Relaxed structures: MnFeCo2Ni4

The amount of Cu in MnFeCo2Ni4 was varied, by putting it in place of one Co atom (next to 2 Co, 2 Fe, 2 Mn and 6 Ni) in cells of 32 and 16 atoms. In each cell the atoms and the lattice relaxed.

Cu substituting for Co (next to 2 Co, 2 Fe, 2 Mn and 6 Ni) in MnFeCo2Ni4 (Pmm2), 12.5% Cu, spin-polarized, relaxed in PBEsol:
{"group": "Fmm2", "cell": {"a": 6.969, "b": 14.005, "c": 14.057}, "sites": [["Co", "4a", 0, 0, 0.7534], ["Co", "8b", 0.25, 0.25, 0.3747], ["Co", "8c", 0, 0.2495, 0.7537], ["Co", "8d", 0.2485, 0, 0.8751], ["Cu", "4a", 0, 0, 0.2504], ["Fe", "8c", 0, 0.125, 0.8744], ["Fe", "8c", 0, 0.1263, 0.3754], ["Mn", "8c", 0, 0.125, 0.6253], ["Mn", "8c", 0, 0.126, 0.1242], ["Ni", "4a", 0, 0, 0.4981], ["Ni", "4a", 0, 0, 0.9985], ["Ni", "8b", 0.25, 0.25, 0.1253], ["Ni", "8c", 0, 0.2498, 0.4984], ["Ni", "8d", 0.2481, 0, 0.6245], ["Ni", "16e", 0.2493, 0.1253, 0.7511], ["Ni", "16e", 0.2498, 0.1252, 0.4983]]}

Cu substituting for Co (next to 2 Co, 2 Fe, 2 Mn and 6 Ni) in MnFeCo2Ni4 (Pmm2), 25% Cu, spin-polarized, relaxed in PBEsol:
16
Lattice="0 -3.5022 3.4736 0 -3.5022 -3.4736 7.0644 3.5022 0" pbc="T T T"
Co 0.005 -5.253 -1.732
Ni 1.743 -3.502 -1.737
Ni 3.526 -1.751 -1.73
Ni 5.32 0 -1.737
Fe 0.007 -6.971 0
Ni 1.751 -5.253 0
Fe 0.007 -3.536 0
Mn 3.524 -3.481 0
Ni 1.732 -1.751 0
Co 5.346 -1.751 0
Mn 3.524 -0.021 0
Cu 5.308 1.751 0
Co 0.005 -5.253 1.732
Ni 1.743 -3.502 1.737
Ni 3.526 -1.751 1.73
Ni 5.32 0 1.737
